Relaxed structures: In3GaP4

In In3GaP4, one In atom in 12 (site 2 of 2) was replaced by Ti, Cd or Sn. All runs used one cell of 32 atoms, in which the atoms and the lattice relaxed.

Ti substituting for In (site 2 of 2) in In3GaP4 (Amm2), 1 in 12, spin-polarized, relaxed in PBEsol:
{"group": "Imm2", "cell": {"a": 8.169, "b": 16.267, "c": 11.47}, "sites": [["Ga", "2a", 0, 0, 0.1253], ["Ga", "2b", 0, 0.5, 0.1249], ["Ga", "4d", 0, 0.2506, 0.1249], ["In", "2a", 0, 0, 0.6263], ["In", "4d", 0, 0.249, 0.6255], ["In", "8e", 0.247, 0.376, 0.8724], ["In", "8e", 0.2493, 0.3756, 0.3775], ["P", "4c", 0.2385, 0.5, 0.2451], ["P", "4c", 0.2472, 0, 0.2369], ["P", "4d", 0, 0.1242, 0.4969], ["P", "4d", 0, 0.1255, 0.0106], ["P", "4d", 0, 0.3754, 0.0093], ["P", "4d", 0, 0.3806, 0.5087], ["P", "8e", 0.2385, 0.2511, 0.245], ["Ti", "2b", 0, 0.5, 0.6282]]}

Cd substituting for In (site 2 of 2) in In3GaP4 (Amm2), 1 in 12, relaxed in PBEsol:
{"group": "Imm2", "cell": {"a": 8.165, "b": 16.22, "c": 11.575}, "sites": [["Cd", "2b", 0, 0.5, 0.6284], ["Ga", "2a", 0, 0, 0.1287], ["Ga", "2b", 0, 0.5, 0.1249], ["Ga", "4d", 0, 0.2496, 0.1248], ["In", "2a", 0, 0, 0.6267], ["In", "4d", 0, 0.2523, 0.625], ["In", "8e", 0.2499, 0.3743, 0.3756], ["In", "8e", 0.2499, 0.1236, 0.3748], ["P", "4c", 0.2391, 0.5, 0.2447], ["P", "4c", 0.2404, 0, 0.2434], ["P", "4d", 0, 0.1245, 0.0099], ["P", "4d", 0, 0.1256, 0.5009], ["P", "4d", 0, 0.375, 0.0095], ["P", "4d", 0, 0.3768, 0.4991], ["P", "8e", 0.2396, 0.2492, 0.2438]]}

Sn substituting for In (site 2 of 2) in In3GaP4 (Amm2), 1 in 12, relaxed in PBEsol:
{"group": "Imm2", "cell": {"a": 8.237, "b": 16.326, "c": 11.512}, "sites": [["Ga", "2a", 0, 0, 0.1198], ["Ga", "2b", 0, 0.5, 0.123], ["Ga", "4d", 0, 0.2503, 0.1236], ["In", "2a", 0, 0, 0.6261], ["In", "4d", 0, 0.2499, 0.6288], ["In", "8e", 0.2484, 0.124, 0.8749], ["In", "8e", 0.2493, 0.3743, 0.8752], ["P", "4c", 0.23, 0, 0.244], ["P", "4c", 0.2381, 0.5, 0.2431], ["P", "4d", 0, 0.1255, 0.0087], ["P", "4d", 0, 0.1256, 0.5], ["P", "4d", 0, 0.3752, 0.0087], ["P", "4d", 0, 0.3766, 0.5017], ["P", "8e", 0.2372, 0.2505, 0.2446], ["Sn", "2b", 0, 0.5, 0.6348]]}
